Crystal record: YSc2GaN4 (R-3m)

YSc2GaN4 was modelled from YSc2InN4 (R3m; itself made from ScN by substitution) by replacing In by Ga, then rearranging the Sc and Y atoms into a pattern of space group R-3m.

Method
We optimised the atoms and lattice with plane-wave PBE in VASP, keeping the symmetry. We then ran SCAN (VASP) on the result. For comparison we relaxed it with the machine-learned potential SevenNet-l3i5.

Computing times, on virtual CPUs of a shared server
Method | k-points | One run
PBE (VASP) | 9×9×9 | 3.1 min on 12 CPUs
SCAN (VASP) | 9×9×9 | 28 min on 16 CPUs
SevenNet-l3i5 | n/a | under 1 s on 1 CPU
One run is the wall time to compute the 16-atom cell from scratch, at fixed geometry with those k-points, plus any analysis of its bands, orbitals and charges, which differs between methods.

Structure
data_YSc2GaN4
_symmetry_space_group_name_H-M 'R-3m'
_symmetry_Int_Tables_number 166
_cell_length_a 3.248
_cell_length_b 3.248
_cell_length_c 62.358
_cell_angle_alpha 90
_cell_angle_beta 90
_cell_angle_gamma 120
loop_
_atom_site_label
_atom_site_fract_x
_atom_site_fract_y
_atom_site_fract_z
N1 0 0 0.3125
N2 0 0 0.1874
N3 0 0 0.0669
N4 0 0 0.4382
Sc1 0 0 0.125
Y1 0 0 0.3776
Sc2 0 0 0
Sc3 0 0 0.5
Ga1 0 0 0.2476

Y has 6 N at 2.35 to 2.38 Å; Sc has 6 N at 2.26 to 2.28 Å; Ga has 6 N at 2.21 to 2.22 Å.

Properties
Property | Method and value
Band gap (eV) | PBE gives 0.49, SCAN gives 0.87
Formation energy (eV/atom) | PBE gives −1.324, SevenNet-l3i5 gives −1.373
Volume per atom (Å³) | PBE gives 11.87, SevenNet-l3i5 gives 11.88
Bulk modulus (GPa) | SevenNet-l3i5 gives 183
Harmonic-mean electron mass (m_e) | PBE gives 0.343
Harmonic-mean hole mass (m_e) | PBE gives 0.64

In PBE the gap is indirect; the valence edge is mainly N p; the conduction edge is mainly Sc d and Y d.

Stability
At 0 K, SevenNet-l3i5 finds no imaginary vibration in a supercell of 64 atoms.